Relaxed structures: NaNCO

Biaxial strain was applied to NaNCO in the (0001) plane. Positive strain is tensile. The atoms and the rest of the lattice relaxed, so that the only stress is the imposed one.

NaNCO (R3m), +0.5% biaxial strain in the (0001) plane, relaxed in r2SCAN (VASP):
{"group": "R3m", "cell": {"a": 3.579, "c": 15.037}, "sites": [["C", "3a", 0, 0, 0.0009], ["N", "3a", 0, 0, 0.9221], ["Na", "3a", 0, 0, 0.5046], ["O", "3a", 0, 0, 0.0824]]}

NaNCO (R3m), +0.5% biaxial strain in the (0001) plane, relaxed in PBEsol (VASP):
{"group": "R3m", "cell": {"a": 3.626, "c": 15.069}, "sites": [["C", "3a", 0, 0, 0.9992], ["N", "3a", 0, 0, 0.0784], ["Na", "3a", 0, 0, 0.4946], ["O", "3a", 0, 0, 0.9178]]}

NaNCO (R3m), +0.5% biaxial strain in the (0001) plane, relaxed in LDA (CP2K):
{"group": "R3m", "cell": {"a": 3.487, "c": 14.908}, "sites": [["C", "3a", 0, 0, 0.9989], ["N", "3a", 0, 0, 0.0785], ["Na", "3a", 0, 0, 0.4957], ["O", "3a", 0, 0, 0.917]]}

NaNCO (R3m), +1% biaxial strain in the (0001) plane, relaxed in r2SCAN (VASP):
{"group": "R3m", "cell": {"a": 3.597, "c": 15.002}, "sites": [["C", "3a", 0, 0, 0.9991], ["N", "3a", 0, 0, 0.0782], ["Na", "3a", 0, 0, 0.4953], ["O", "3a", 0, 0, 0.9175]]}

NaNCO (R3m), +1% biaxial strain in the (0001) plane, relaxed in PBEsol (VASP):
{"group": "R3m", "cell": {"a": 3.644, "c": 15.036}, "sites": [["C", "3a", 0, 0, 0.9993], ["N", "3a", 0, 0, 0.0786], ["Na", "3a", 0, 0, 0.4944], ["O", "3a", 0, 0, 0.9176]]}

NaNCO (R3m), +1% biaxial strain in the (0001) plane, relaxed in LDA (CP2K):
{"group": "R3m", "cell": {"a": 3.505, "c": 14.872}, "sites": [["C", "3a", 0, 0, 0.9989], ["N", "3a", 0, 0, 0.0787], ["Na", "3a", 0, 0, 0.4956], ["O", "3a", 0, 0, 0.9168]]}

NaNCO (R3m), +1.5% biaxial strain in the (0001) plane, relaxed in r2SCAN (VASP):
{"group": "R3m", "cell": {"a": 3.614, "c": 14.967}, "sites": [["C", "3a", 0, 0, 0.0009], ["N", "3a", 0, 0, 0.9216], ["Na", "3a", 0, 0, 0.5048], ["O", "3a", 0, 0, 0.0827]]}

NaNCO (R3m), +1.5% biaxial strain in the (0001) plane, relaxed in PBEsol (VASP):
{"group": "R3m", "cell": {"a": 3.662, "c": 15.002}, "sites": [["C", "3a", 0, 0, 0.0007], ["N", "3a", 0, 0, 0.9211], ["Na", "3a", 0, 0, 0.5057], ["O", "3a", 0, 0, 0.0825]]}

NaNCO (R3m), +1.5% biaxial strain in the (0001) plane, relaxed in LDA (CP2K):
{"group": "R3m", "cell": {"a": 3.522, "c": 14.837}, "sites": [["C", "3a", 0, 0, 0.9989], ["N", "3a", 0, 0, 0.0789], ["Na", "3a", 0, 0, 0.4955], ["O", "3a", 0, 0, 0.9166]]}

NaNCO (R3m), +1.5% biaxial strain in the (0001) plane, other dimensions held, relaxed in r2SCAN (VASP):
{"group": "R3m", "cell": {"a": 3.614, "c": 15.072}, "sites": [["C", "3a", 0, 0, 0.0008], ["N", "3a", 0, 0, 0.9221], ["Na", "3a", 0, 0, 0.505], ["O", "3a", 0, 0, 0.0821]]}

NaNCO (R3m), +1.5% biaxial strain in the (0001) plane, other dimensions held, relaxed in PBEsol (VASP):
{"group": "R3m", "cell": {"a": 3.662, "c": 15.103}, "sites": [["C", "3a", 0, 0, 0.0006], ["N", "3a", 0, 0, 0.9216], ["Na", "3a", 0, 0, 0.5059], ["O", "3a", 0, 0, 0.0819]]}

NaNCO (R3m), +1.5% biaxial strain in the (0001) plane, other dimensions held, relaxed in LDA (CP2K):
{"group": "R3m", "cell": {"a": 3.522, "c": 14.949}, "sites": [["C", "3a", 0, 0, 0.999], ["N", "3a", 0, 0, 0.0784], ["Na", "3a", 0, 0, 0.4954], ["O", "3a", 0, 0, 0.9172]]}
